Relaxed structures: Ta2VC3

Films of Ta2VC3 with (010) faces were cut to different thicknesses. Each has the bulk's composition, and bare surfaces. The in-plane lattice was held at the bulk's, and all atoms relaxed.

The (010) surface of Ta2VC3 (Immm), 4.4 Å film, relaxed in PBEsol:
12
Lattice="9.2128 0 0 0 3.0795 0 0 0 15.1801" pbc="T T F"
C 0 0 6.4
C 3.141 0 6.524
C 6.072 0 6.524
Ta 1.564 1.54 6.555
Ta 7.648 1.54 6.555
V 4.606 1.54 6.719
V 0 0 8.461
Ta 3.042 0 8.625
Ta 6.171 0 8.625
C 1.465 1.54 8.656
C 7.748 1.54 8.656
C 4.606 1.54 8.78

The (010) surface of Ta2VC3 (Immm), 6.5 Å film, relaxed in PBEsol:
18
Lattice="9.2128 0 0 0 3.0795 0 0 0 17.3603" pbc="T T F"
C 0 0 6.437
C 3.131 0 6.44
C 6.082 0 6.44
Ta 1.557 1.54 6.623
Ta 7.656 1.54 6.623
V 4.606 1.54 6.713
V 0 0 8.68
Ta 3.093 0 8.68
Ta 6.12 0 8.68
C 1.488 1.54 8.68
C 4.606 1.54 8.68
C 7.725 1.54 8.68
V 4.606 1.54 10.647
Ta 1.557 1.54 10.737
Ta 7.656 1.54 10.737
C 0 0 10.924
C 3.131 0 10.92
C 6.082 0 10.92

The (010) surface of Ta2VC3 (Immm), 8.7 Å film, relaxed in PBEsol:
24
Lattice="9.2128 0 0 0 3.0795 0 0 0 19.5404" pbc="T T F"
C 0 0 6.438
C 3.134 0 6.479
C 6.078 0 6.479
Ta 1.565 1.54 6.602
Ta 7.648 1.54 6.602
V 4.606 1.54 6.737
C 1.488 1.54 8.626
C 7.725 1.54 8.626
Ta 3.097 0 8.739
Ta 6.116 0 8.739
C 4.606 1.54 8.698
V 0 0 8.768
C 0 0 10.842
Ta 1.51 1.54 10.801
V 4.606 1.54 10.772
Ta 7.703 1.54 10.801
C 3.119 0 10.914
C 6.094 0 10.914
V 0 0 12.803
Ta 3.042 0 12.939
Ta 6.171 0 12.939
C 1.472 1.54 13.062
C 4.606 1.54 13.102
C 7.741 1.54 13.062

The (010) surface of Ta2VC3 (Immm), 10.9 Å film, relaxed in PBEsol:
30
Lattice="9.2128 0 0 0 3.0795 0 0 0 21.7205" pbc="T T F"
C 0 0 6.45
C 3.135 0 6.454
C 6.078 0 6.454
Ta 1.566 1.54 6.598
Ta 7.647 1.54 6.598
V 4.606 1.54 6.708
V 0 0 8.662
Ta 3.086 0 8.707
Ta 6.127 0 8.707
C 1.485 1.54 8.657
C 4.606 1.54 8.719
C 7.727 1.54 8.657
C 0 0 10.86
C 3.11 0 10.86
C 6.103 0 10.86
Ta 1.507 1.54 10.86
V 4.606 1.54 10.86
Ta 7.706 1.54 10.86
Ta 3.086 0 13.014
Ta 6.127 0 13.014
C 4.606 1.54 13.002
V 0 0 13.059
C 1.485 1.54 13.063
C 7.727 1.54 13.063
V 4.606 1.54 15.012
Ta 1.566 1.54 15.122
Ta 7.647 1.54 15.122
C 0 0 15.271
C 3.135 0 15.267
C 6.078 0 15.267
